Relaxed structures: AlSb

Films of AlSb with (110) faces were cut to different thicknesses. Each has the bulk's composition, and bare surfaces. The in-plane lattice was held at the bulk's, and all atoms relaxed.

The (110) surface of AlSb (F-43m), 6.6 Å film, relaxed in PBE (VASP):
6
Lattice="6.2318 0 0 0 4.4066 0 0 0 17.397" pbc="T T F"
Sb 1.524 0 6.237
Al 2.853 2.203 6.99
Al 0.332 0 8.699
Sb 4.934 2.203 8.699
Al 2.853 2.203 10.407
Sb 1.524 0 11.16

The (110) surface of AlSb (F-43m), 11.0 Å film, relaxed in PBE (VASP):
10
Lattice="6.2318 0 0 0 4.4066 0 0 0 21.794" pbc="T T F"
Sb 1.474 0 6.234
Al 2.748 2.203 7.057
Al 0.175 0 8.612
Sb 4.836 2.203 8.707
Sb 1.659 0 10.897
Al 3.243 2.203 10.897
Sb 4.836 2.203 13.087
Al 0.175 0 13.182
Al 2.748 2.203 14.737
Sb 1.474 0 15.56

The (110) surface of AlSb (F-43m), 15.4 Å film, relaxed in PBE (VASP):
14
Lattice="6.2318 0 0 0 4.4066 0 0 0 26.191" pbc="T T F"
Sb 1.445 0 6.22
Al 2.716 2.203 7.052
Al 0.134 0 8.592
Sb 4.798 2.203 8.716
Sb 1.632 0 10.866
Al 3.202 2.203 10.907
Al 0.096 0 13.096
Sb 4.768 2.203 13.096
Sb 1.632 0 15.325
Al 3.202 2.203 15.284
Sb 4.798 2.203 17.475
Al 0.134 0 17.599
Al 2.716 2.203 19.139
Sb 1.445 0 19.971

The (110) surface of AlSb (F-43m), 19.8 Å film, relaxed in PBE (VASP):
18
Lattice="6.2318 0 0 0 4.4066 0 0 0 30.588" pbc="T T F"
Sb 1.428 0 6.213
Al 2.697 2.203 7.049
Al 0.115 0 8.583
Sb 4.778 2.203 8.714
Sb 1.614 0 10.856
Al 3.184 2.203 10.908
Al 0.072 0 13.077
Sb 4.745 2.203 13.102
Sb 1.621 0 15.294
Al 3.178 2.203 15.294
Al 0.072 0 17.511
Sb 4.745 2.203 17.486
Sb 1.614 0 19.732
Al 3.184 2.203 19.68
Sb 4.778 2.203 21.874
Al 0.115 0 22.005
Al 2.697 2.203 23.539
Sb 1.428 0 24.375
